Relaxed structures: Ca2Au3Ga4Al

One point defect at a time was put into Ca2Au3Ga4Al: Ca vacancy; Ga vacancy (site 1 of 3); O interstitial. The perfect cell has 30 atoms. Its lattice was held, and the atoms relaxed.

Ca2Au3Ga4Al (P-4m2), relaxed in r2SCAN:
{"group": "P-4m2", "cell": {"a": 4.164, "c": 11.448}, "sites": [["Al", "1b", 0.5, 0.5, 0], ["Au", "1a", 0, 0, 0], ["Au", "2g", 0, 0.5, 0.3601], ["Ca", "2g", 0, 0.5, 0.752], ["Ga", "1c", 0.5, 0.5, 0.5], ["Ga", "1d", 0, 0, 0.5], ["Ga", "2g", 0, 0.5, 0.1398]]}

Ca2Au3Ga4Al (P-4m2), relaxed in PBEsol:
{"group": "P-4m2", "cell": {"a": 4.128, "c": 11.45}, "sites": [["Al", "1b", 0.5, 0.5, 0], ["Au", "1a", 0, 0, 0], ["Au", "2g", 0, 0.5, 0.3597], ["Ca", "2g", 0, 0.5, 0.7525], ["Ga", "1c", 0.5, 0.5, 0.5], ["Ga", "1d", 0, 0, 0.5], ["Ga", "2g", 0, 0.5, 0.1408]]}

A neutral Ca vacancy in Ca2Au3Ga4Al (P-4m2), 30-atom cell, relaxed in r2SCAN:
29
Lattice="4.1642 4.1642 0 -8.3285 4.1642 0 0 0 11.4481" pbc="T T T"
Au -4.164 4.164 0.048
Al -2.082 6.246 0.031
Ga -1.999 4.094 1.608
Ga -6.329 4.234 1.608
Ga 2.082 4.164 1.66
Ca -4.163 2.092 2.813
Ca -4.166 6.236 2.813
Au -6.235 4.138 4.11
Au -2.094 4.19 4.11
Au 2.082 4.164 4.164
Ga -2.126 2.114 5.703
Ga -4.164 4.164 5.713
Ga -0.024 4.214 5.712
Ga -6.203 6.214 5.703
Ga -2.082 6.246 5.734
Ga -4.14 8.279 5.712
Au 0 2.082 7.236
Au -4.198 2.129 7.366
Au -4.131 6.2 7.366
Ca -6.258 4.158 8.638
Ca -2.07 4.17 8.638
Ca 2.082 4.164 8.577
Ga 0 2.082 9.79
Ga -4.149 2.102 9.883
Ga -4.179 6.227 9.883
Al -2.036 2.05 11.445
Al 2.036 2.115 11.445
Au 0.036 4.155 11.414
Au 4.128 4.173 11.414

A neutral Ca vacancy in Ca2Au3Ga4Al (P-4m2), 30-atom cell, relaxed in PBEsol:
29
Lattice="4.1284 4.1284 0 -8.2568 4.1284 0 0 0 11.4497" pbc="T T T"
Al -2.064 6.193 0.035
Au -4.128 4.128 0.056
Ga -1.972 4.051 1.619
Ga -6.285 4.206 1.619
Ga 2.064 4.128 1.673
Ca -4.132 2.081 2.811
Ca -4.125 6.176 2.811
Au -6.187 4.107 4.107
Au -2.07 4.15 4.107
Au 2.064 4.128 4.157
Ga -2.1 2.092 5.704
Ga -4.128 4.128 5.708
Ga -0.019 4.171 5.715
Ga -6.157 6.165 5.704
Ga -2.064 6.193 5.732
Ga -4.11 8.214 5.715
Au 0 2.064 7.26
Au -4.156 2.108 7.365
Au -4.101 6.149 7.365
Ca -6.206 4.121 8.641
Ca -2.051 4.136 8.641
Ca 2.064 4.128 8.588
Ga 0 2.064 9.791
Ga -4.121 2.093 9.866
Ga -4.136 6.164 9.866
Al -2.031 2.03 11.44
Al 2.031 2.099 11.44
Au 0.04 4.128 11.413
Au 4.089 4.128 11.413

A neutral Ga vacancy (site 1 of 3) in Ca2Au3Ga4Al (P-4m2), 30-atom cell, relaxed in r2SCAN:
{"group": "C222", "cell": {"a": 5.889, "b": 17.667, "c": 11.448}, "sites": [["Al", "2b", 0, 0.5, 0], ["Al", "4g", 0, 0.1644, 0], ["Au", "2a", 0, 0, 0], ["Au", "4g", 0, 0.3339, 0], ["Au", "4k", 0.25, 0.25, 0.3601], ["Au", "8l", 0.2499, 0.417, 0.6381], ["Ca", "4k", 0.25, 0.25, 0.753], ["Ca", "8l", 0.2481, 0.0839, 0.2502], ["Ga", "2d", 0, 0, 0.5], ["Ga", "4h", 0, 0.1676, 0.5], ["Ga", "4h", 0, 0.337, 0.5], ["Ga", "4k", 0.25, 0.25, 0.1385], ["Ga", "8l", 0.2459, 0.4185, 0.8594]]}

A neutral Ga vacancy (site 1 of 3) in Ca2Au3Ga4Al (P-4m2), 30-atom cell, relaxed in PBEsol:
{"group": "C222", "cell": {"a": 5.838, "b": 17.515, "c": 11.45}, "sites": [["Al", "2b", 0, 0.5, 0], ["Al", "4g", 0, 0.1649, 0], ["Au", "2a", 0, 0, 0], ["Au", "4g", 0, 0.3336, 0], ["Au", "4k", 0.25, 0.25, 0.3604], ["Au", "8l", 0.2485, 0.4178, 0.6385], ["Ca", "4k", 0.25, 0.25, 0.7525], ["Ca", "8l", 0.2475, 0.0839, 0.2493], ["Ga", "2d", 0, 0, 0.5], ["Ga", "4h", 0, 0.1669, 0.5], ["Ga", "4h", 0, 0.3376, 0.5], ["Ga", "4k", 0.25, 0.25, 0.1401], ["Ga", "8l", 0.2459, 0.4182, 0.8585]]}

A neutral O interstitial in Ca2Au3Ga4Al (P-4m2), 30-atom cell, relaxed in r2SCAN:
31
Lattice="4.1642 4.1642 0 -8.3285 4.1642 0 0 0 11.4481" pbc="T T T"
Au -4.104 4.243 0.02
Al -2.106 2.121 0.136
Au -0.109 4.162 0.059
Al -6.046 6.226 0.124
Au -4.225 8.239 0.08
Al -1.953 6.258 0.172
Ga -6.252 4.183 1.638
Ga 2.004 4.172 1.627
Ga -2.107 4.17 1.745
Ca -4.177 2.097 2.924
Ca -0.027 2.051 2.892
Ca -4.131 6.272 2.924
Au 2.067 4.095 4.138
Au -6.22 4.235 4.145
Au -2.093 4.167 4.248
Ga -2.183 2.025 5.691
Ga -2.026 6.305 5.717
Ga -4.16 8.3 5.715
Ga -4.189 4.176 5.81
Ga 0.018 4.178 5.782
Ga -6.233 6.248 5.829
Au -0.121 2.04 7.262
Au -0.001 6.246 7.411
Au -4.065 6.287 7.355
Ca -2.06 4.145 8.598
Ca 2.044 4.01 8.669
Ca -6.15 4.315 8.657
Ga -0.178 2.01 9.823
Ga -4.133 2.085 9.91
O 1.77 2.058 9.872
Ga -3.81 6.303 9.851

A neutral O interstitial in Ca2Au3Ga4Al (P-4m2), 30-atom cell, relaxed in PBEsol:
31
Lattice="4.1284 4.1284 0 -8.2568 4.1284 0 0 0 11.4497" pbc="T T T"
Au -0.084 4.095 0.047
Au -4.065 4.203 0.024
Al -2.096 2.085 0.13
Au -4.166 8.209 0.091
Al -6.08 6.188 0.152
Al -1.96 6.193 0.158
Ga -6.173 4.132 1.655
Ga -2.079 4.128 1.742
Ga 1.995 4.145 1.656
Ca -0.033 2.03 2.89
Ca -4.138 2.073 2.924
Ca -4.092 6.224 2.91
Au 2.039 4.047 4.147
Au -6.161 4.208 4.147
Au -2.073 4.131 4.225
Ga -2.156 2.012 5.69
Ga -2.002 6.246 5.711
Ga -4.125 8.241 5.71
Ga -4.14 4.142 5.809
Ga 0.003 4.127 5.791
Ga -6.189 6.192 5.846
Au -0.129 2.019 7.296
Au -4.022 6.238 7.349
Au 0.001 6.19 7.412
Ca -2.05 4.116 8.624
Ca -6.11 4.258 8.644
Ca 2.019 4 8.654
Ga -0.145 1.992 9.826
O 1.873 2.05 9.837
Ga -3.864 6.258 9.844
Ga -4.11 2.066 9.903
